Relaxed structures: SrRuNiO6

The amount of Mn in SrRuNiO6 was varied, by putting it in place of one Ru atom in cells of 72 and 36 atoms. In each cell the atoms and the lattice relaxed.

SrRuNiO6 (P312), spin-polarized, relaxed in PBEsol:
{"group": "P312", "cell": {"a": 5.003, "c": 5.311}, "sites": [["Ni", "1f", "2/3", "1/3", 0.5], ["O", "6l", 0.3846, 0.007, 0.3037], ["Ru", "1d", "1/3", "2/3", 0.5], ["Sr", "1a", 0, 0, 0]]}

Mn substituting for Ru in SrRuNiO6 (P312), 12.5% Mn, spin-polarized, relaxed in PBEsol:
{"group": "P312", "cell": {"a": 9.973, "c": 10.61}, "sites": [["Mn", "1a", 0, 0, 0], ["Ni", "1e", "2/3", "1/3", 0], ["Ni", "1f", "2/3", "1/3", 0.5], ["Ni", "3j", 0.1632, 0.3264, 0], ["Ni", "3k", 0.167, 0.3341, 0.5], ["O", "6l", 0.0249, 0.3537, 0.0975], ["O", "6l", 0.0259, 0.1704, 0.4017], ["O", "6l", 0.0265, 0.1636, 0.903], ["O", "6l", 0.0267, 0.3571, 0.5988], ["O", "6l", 0.1416, 0.4707, 0.9011], ["O", "6l", 0.1451, 0.4749, 0.4017], ["O", "6l", 0.5236, 0.1705, 0.402], ["O", "6l", 0.5268, 0.1697, 0.9016], ["Ru", "1b", 0, 0, 0.5], ["Ru", "3j", 0.0019, 0.5009, 0], ["Ru", "3k", 0.5008, 0.0016, 0.5], ["Sr", "2h", "1/3", "2/3", 0.2501], ["Sr", "6l", 0.3274, 0.1616, 0.7534]]}

Mn substituting for Ru in SrRuNiO6 (P312), 25% Mn, spin-polarized, relaxed in PBEsol:
36
Lattice="2.3863 -4.3049 5.3425 2.3863 4.3049 5.3425 -9.9379 0 -0.183" pbc="T T T"
O -6.963 0.111 1.475
O -1.918 0.033 1.581
Ni -7.503 -1.286 2.511
Mn -7.503 1.533 2.511
Ni -2.534 -1.379 2.603
Ru -2.534 1.513 2.603
O -5.986 -1.53 3.534
O -8.042 0.111 3.547
O -6.002 1.719 3.549
O -3.508 -2.597 3.596
O -3.15 0.033 3.624
O -3.555 2.727 3.612
O -1.069 -1.58 3.716
O -0.98 1.701 3.683
O 1.485 2.684 3.727
O 1.492 -2.506 3.769
Sr -7.522 -4.237 5.176
Sr -5.096 0.068 5.188
Sr -2.654 -4.234 5.272
Sr -0.027 0.071 5.276
O -6.617 -2.586 6.816
O -4.166 -1.621 6.821
O -2.048 0.019 6.815
O -4.173 1.799 6.779
O -1.611 2.725 6.832
O -6.633 2.775 6.83
O -1.701 -2.604 6.864
O 0.874 -1.578 6.936
O 2.982 0.036 7.022
O 0.827 1.708 6.952
Ru -2.651 1.488 7.838
Ni -2.681 -1.401 7.866
Ni 2.386 -1.401 8.025
Ru 2.357 1.488 8.052
O -3.276 0.036 8.868
O 1.754 0.019 9.075
